Relaxed structures: Al2SiO5

The crystal structure of Al2SiO5 was changed from P-1 to Cmcm or C2/c. The composition was held, and the atoms and the lattice relaxed within each structure's symmetry.

Al2SiO5 (P-1), relaxed in PBE (GPAW):
{"group": "P-1", "cell": {"a": 5.654, "b": 7.228, "c": 7.963, "alpha": 73.99, "beta": 89.93, "gamma": 78.87}, "sites": [["Al", "2i", 0.0496, 0.2973, 0.3012], ["Al", "2i", 0.1649, 0.8883, 0.9172], ["Al", "2i", 0.3598, 0.0996, 0.6137], ["Al", "2i", 0.4581, 0.6751, 0.704], ["O", "2i", 0.0455, 0.2741, 0.5452], ["O", "2i", 0.0647, 0.2828, 0.0652], ["O", "2i", 0.1283, 0.8907, 0.1464], ["O", "2i", 0.1815, 0.8769, 0.6857], ["O", "2i", 0.2439, 0.502, 0.7693], ["O", "2i", 0.2444, 0.4987, 0.2758], ["O", "2i", 0.3329, 0.1083, 0.8473], ["O", "2i", 0.361, 0.1222, 0.3699], ["O", "2i", 0.4284, 0.7183, 0.445], ["O", "2i", 0.4659, 0.7091, 0.9466], ["Si", "2i", 0.1889, 0.7092, 0.3316], ["Si", "2i", 0.2932, 0.296, 0.9351]]}
